Relaxed structures: ZrOS

In ZrOS, every Zr atom was replaced by Mo or Sn. Each began in the structure of ZrOS, and the atoms and the lattice relaxed within its symmetry.

MoOS (P4/nmm), relaxed in PBE (VASP):
{"group": "P4/nmm", "origin": 2, "cell": {"a": 3.243, "c": 8.828}, "sites": [["Mo", "2c", 0.25, 0.25, 0.8504], ["O", "2a", 0.25, 0.75, 0], ["S", "2c", 0.25, 0.25, 0.2889]]}

SnOS (P4/nmm), unstable to distortion according to a learned potential, relaxed in PBE (VASP) (doubtful):
{"group": "P4/nmm", "origin": 2, "cell": {"a": 3.572, "c": 7.924}, "sites": [["O", "2a", 0.25, 0.75, 0], ["S", "2c", 0.25, 0.25, 0.3281], ["Sn", "2c", 0.25, 0.25, 0.84]]}

MoOS (P4/nmm), held on the lattice of ZrOS, relaxed in PBE (VASP):
{"group": "P4/nmm", "origin": 2, "cell": {"a": 3.611, "c": 6.392}, "sites": [["Mo", "2c", 0.25, 0.25, 0.8063], ["O", "2a", 0.25, 0.75, 0], ["S", "2c", 0.25, 0.25, 0.3689]]}
